Mn3SnAs4O16 (Pm)

The starting structure is that of Mn3SnP4O16 (Pm), with P replaced by As.

Method
VASP relaxed the atoms and the lattice in PBE+U, with PBE PAW potentials (O, Mn_pv, As, Sn_d), a 520 eV cutoff, Gaussian smearing of 0.05 eV, U = 3.9 eV on Mn d and 5×4×2 k-points along the computed cell's own vectors. r2SCAN was run once at that geometry, with no U, from the same starting spins. The spins are collinear and spin–orbit coupling is left out, so no moment has an orbital part. An atom's moment is the part within a sphere round it, so the atoms' moments needn't add up to the cell's. In a test, such moments on V to Ni lay typically 0.2 to 0.4 μB from measured ordered moments. In a test, a search of spin orders like the one below ended with antiparallel spins for three in four known antiferromagnets, and with parallel ones for seven in eight ferromagnets.

Computing times, on virtual CPUs of a shared Intel Xeon server
Method | k-points | Work | Runs | Total CPU time
PBE+U (VASP) | 5×4×2 | 1 cell of 24 atoms, relaxed | 5 | 2.4 h
r2SCAN (VASP) | 5×4×2 | 1 cell of 24 atoms, fixed geometry | 1 | 82 min
A total includes any relaxation, mostly from another method's geometry, and further runs for band edges, spin states, other properties or references, whose cells and meshes can differ.

The PBE+U formation energy is against the pure elements, each relaxed by the same method but with no U on Mn. It includes the fitted corrections of Wang et al. (2021) that the Materials Project uses: −0.687 eV for each O and −1.668 eV for each Mn. In a test on known compounds, such values lay typically 0.05 eV per atom from measured enthalpies, and over 0.18 in one case of ten. It doesn't show whether the crystal is stable against other compounds.

Structure
The crystal is monoclinic, Pm (No. 6), with a = 5.136 Å, b = 6.170 Å, c = 10.500 Å, β = 90.6°. These and the sites are of the conventional cell, and the computed one has 24 atoms.

Element | Site | Position | Spin moment in PBE+U (μB) | Spin moment in r2SCAN (μB)
O | 1a | 0.1687, 0, 0.5589 | 0.00 | 0.00
O | 2c | 0.2424, 0.2136, 0.3249 | 0.01 | 0.04
O | 1b | 0.2494, 1/2, 0.6059 | 0.01 | 0.02
O | 1b | 0.2458, 1/2, 0.1260 | −0.04 | −0.01
O | 2c | 0.2364, 0.2052, 0.8271 | 0.01 | 0.02
O | 1a | 0.3549, 0, 0.0688 | −0.02 | 0.00
O | 1b | 0.6359, 1/2, 0.9463 | −0.01 | 0.01
O | 2c | 0.7383, 0.2882, 0.1816 | 0.00 | 0.03
O | 1a | 0.7323, 0, 0.8825 | 0.00 | 0.00
O | 1a | 0.7556, 0, 0.3826 | −0.04 | −0.02
O | 2c | 0.7661, 0.2866, 0.6672 | 0.01 | 0.02
O | 1b | 0.8391, 1/2, 0.4289 | −0.02 | 0.00
Mn | 1b | 0.0646, 1/2, 0.2826 | 3.92 | 3.80
Mn | 1b | 0.4537, 1/2, 0.7739 | 4.59 | 4.46
Mn | 1a | 0.5773, 0, 0.2209 | 3.97 | 3.87
As | 1a | 0.0886, 0, 0.3987 | 0.02 | 0.02
As | 1a | 0.4043, 0, 0.9092 | 0.02 | 0.02
As | 1b | 0.5780, 1/2, 0.1038 | 0.03 | 0.04
As | 1b | 0.9254, 1/2, 0.5866 | 0.02 | 0.02
Sn | 1a | 0.9602, 0, 0.7230 | 0.02 | 0.02

Results
Net spin moment of the 24-atom cell: PBE+U gives 13.00 μB, r2SCAN gives 13.00 μB
Formation energy: PBE+U gives −1.815 eV/atom
Volume: PBE+U gives 13.86 Å³ per atom

In PBE+U the state given has parallel spins, and a gap at the computed k-points. Its spins started with sizes of 5 μB on Mn. The crystal was first relaxed from a start with parallel spins, and two other patterns of signs were then tried at that geometry. The first state is the one given. The nearest other had antiparallel spins that don't cancel, with a net moment of 5.00 μB for this cell, and lay 2 meV per atom of Mn above it. So small a difference leaves the true order open. The relaxation kept the symmetry of the atoms and their starting spins. Any distortions of under 0.02 Å were then averaged out.